Monoclinic Pb2ZrGeN4 from first principles

Pb2ZrGeN4 was modelled from Sn2ZrGeN4 (Cm; itself made from SnGeN2 by substitution) by replacing Sn by Pb.

VASP relaxed the cell in PBEsol, with PBE PAW potentials (N, Ge_d, Zr_sv, Pb_d), a 520 eV cutoff, Gaussian smearing of 0.02 eV. That geometry also served for the hybrid PBE0@PBE (GPAW). A copy was also relaxed with the machine-learned potential PET-MAD-S 1.6+D3(BJ).

Computing times, on virtual CPUs of a shared server
Method | k-points | One run
PBEsol (VASP) | 6×6×6 | not given
GLLB-SC (GPAW) | 6×6×6 | 1.8 min on 6 CPUs
PBE0@PBE (GPAW) | 3×3×4 | 2.1 min on 4 CPUs
PET-MAD-S 1.6+D3(BJ) | n/a | under 1 s on 1 CPU
One run is the wall time to compute the 8-atom cell from scratch, at fixed geometry with those k-points, plus any analysis of its bands, orbitals and charges, which differs between methods.

Spin-orbit coupling is left out of the properties listed below, though the crystal holds Pb. In PBEsol, the conduction edge lies off the points of symmetry and was only roughly located, which at times puts the electron mass 10% or more off.

The crystal is monoclinic (Cm). Its primitive cell in POSCAR format:
Pb2ZrGeN4
1.0
4.8247 -2.9646 -0.0097
4.8247 2.9646 -0.0097
-2.9374 0 4.5411
N Ge Zr Pb
4 1 1 2
Direct
0.614 0.614 0.9478
0.4021 0.4021 0.2757
0.9805 0.5036 0.5959
0.5036 0.9805 0.5959
0.6189 0.6189 0.6128
0.383 0.383 0.8802
0.1348 0.1348 0.19
0.8631 0.8631 0.4018

At 0 K, PET-MAD-S 1.6+D3(BJ) finds no imaginary vibration in a supercell of 64 atoms.

Property | Method and value
Band gap (eV) | PBEsol gives 1.73, PBE0@PBE gives 3.17
Formation energy (eV/atom) | PBEsol gives −0.337, PET-MAD-S 1.6+D3(BJ) gives −0.401
Volume per atom (Å³) | PBEsol gives 16.22, PET-MAD-S 1.6+D3(BJ) gives 16.23
Bulk modulus (GPa) | PET-MAD-S 1.6+D3(BJ) gives 88
Harmonic-mean electron mass (m_e) | PBEsol gives 0.498

In PBEsol the gap is indirect; the valence edge is mainly N p and Pb s; the conduction edge is mainly Pb p and Zr d.